Magnetic moments of Cr4Ag5In (P4/mmm)

The starting structure is that of MgAg5Zn4 (P4/mmm), with Zn replaced by Cr, and Mg replaced by In.

VASP relaxed the atoms and the lattice in PBE, with PBE PAW potentials (Cr_pv, Ag, In_d), a 520 eV cutoff, Gaussian smearing of 0.1 eV and 6×6×2 k-points along the computed cell's own vectors. The spins are collinear and spin–orbit coupling is left out, so no moment has an orbital part. An atom's moment is the part within a sphere round it, so the atoms' moments needn't add up to the cell's. In a test, such moments on V to Ni lay typically 0.2 to 0.4 μB from measured ordered moments. In a test, a search of spin orders like the one below ended with antiparallel spins for three in four known antiferromagnets, and with parallel ones for seven in eight ferromagnets.

Computing times, on virtual CPUs of a shared server
Method | k-points | Work | Runs | Total CPU time
PBE (VASP) | 6×6×2 | 1 cell of 20 atoms, relaxed | 15 | 15 h
A total includes any relaxation, mostly from another method's geometry, and further runs for band edges, spin states, other properties or references, whose cells and meshes can differ.

The PBE formation energy is against the pure elements, each relaxed by the same method, and has no fitted corrections. In a test on known compounds, such values lay typically 0.05 eV per atom from measured enthalpies, and over 0.18 in one case of ten.

Property | Method and value
Net spin moment of the 20-atom cell | PBE gives 0.00 μB
Formation energy | PBE gives 0.392 eV/atom
Volume | PBE gives 17.79 Å³ per atom

In PBE the state given has antiparallel spins that cancel, and no gap or one of under 0.1 eV. Its spins started with sizes of 3 μB on Cr. The cell was doubled to hold this order. The crystal was first relaxed from a start with parallel spins, and two other patterns of signs were then tried at that geometry. The lower lay 220 meV per atom of Cr below the first state, so it was relaxed in its turn and is the one given. The first had parallel spins, with a net moment of 33.58 μB for this cell. An order that wasn't tried may lie lower. The relaxation kept the symmetry of the atoms and their starting spins. Any distortions of under 0.02 Å were then averaged out.

As the formation energy is positive, the crystal is unstable against its elements in this method.

The crystal is tetragonal (P4/mmm). Its 20-atom cell in JSON:
{"lattice_angstrom": [[-3.3774, -3.3774, 0.0], [-3.3774, 3.3774, 0.0], [0.0, 0.0, -15.595]], "species": ["Cr", "Cr", "Cr", "Cr", "Cr", "Cr", "Cr", "Cr", "Ag", "Ag", "Ag", "Ag", "Ag", "Ag", "Ag", "Ag", "Ag", "Ag", "In", "In"], "fractional": [[0.5, 0.0, 0.7851], [0.5, 0.0, 0.5961], [0.5, 0.0, 0.4039], [0.5, 0.0, 0.2149], [0.0, 0.5, 0.7851], [0.0, 0.5, 0.5961], [0.0, 0.5, 0.4039], [0.0, 0.5, 0.2149], [0.0, 0.0, 0.1155], [0.0, 0.0, 0.8845], [0.0, 0.0, 0.6915], [0.0, 0.0, 0.5], [0.0, 0.0, 0.3085], [0.5, 0.5, 0.1155], [0.5, 0.5, 0.8845], [0.5, 0.5, 0.6915], [0.5, 0.5, 0.5], [0.5, 0.5, 0.3085], [0.5, 0.0, 0.0], [0.0, 0.5, 0.0]]}

Spin moments in μB, in the same order of atoms:
PBE: 3.68 −3.64 3.64 −3.68 −3.68 3.64 −3.64 3.68 0.00 0.00 0.00 0.00 0.00 0.00 0.00 0.00 0.00 0.00 0.00 0.00